Crystal record: PbTi2HfO6 (R32)

This crystal was derived from BaTi2HfO6 (R32; itself made from LaAlO3 by substitution) by replacing Ba by Pb.

The DFT code relaxed the cell in PBE, with the DFT code's soft PAW datasets, plane waves to 420 eV, Gaussian smearing of 0.1 eV. That geometry also served for r2SCAN. A copy was also relaxed with the machine-learned potential SevenNet-0.

Computing times, on virtual CPUs of a shared Intel Xeon (Granite Rapids) server
Method | k-points | One run
PBE | 7×7×7 | 1.9 min on 1 CPU
r2SCAN | 7×7×7 | 2.7 min on 2 CPUs
HSE06 | 4×4×4 | 2.2 min on 4 CPUs
SevenNet-0 | n/a | under 1 s on 1 CPU
One run is the wall time to compute the 10-atom cell from scratch, at fixed geometry with those k-points, plus any analysis of its bands, orbitals and charges, which differs between methods.

A machine-learned potential finds that this structure, once disturbed, distorts and gains at least 92 meV per atom. The density of states is a broadened average over interpolated bands, and can be 20% or more from the value at the Fermi level itself. PBE often misses the gap of magnetic compounds like this one. Bulk PbTi2HfO6 was computed with parallel spins. At its relaxed geometry under PBE, the lower of two antiparallel starts ends within 15 meV per magnetic atom, so the true order is left open.

Trigonal, R32 (No. 155, hexagonal axes), with a = 5.632 Å, c = 13.217 Å
O 9d (0, 0.4337, 0), 9e (0, 0.6383, 1/2)
Ti 6c (0, 0, 0.2559)
Pb 3a (0, 0, 0)
Hf 3b (0, 0, 1/2)

Property | PBE | SevenNet-0 | r2SCAN
Formation energy (eV/atom) | −2.455 | −2.547 | n/a
Spin moment per atom (μB) | 0.16 | n/a | 0.20
Volume per atom (Å³) | 12.10 | 12.01 | n/a
Density of states at E_F (states/eV per atom) | 0.45 | n/a | 0.31

It has no band gap in PBE, and the states at the Fermi level are mainly Ti d.

At 0 K, SevenNet-0 finds it unstable, with imaginary vibration at the zone centre (down to 208i cm⁻¹).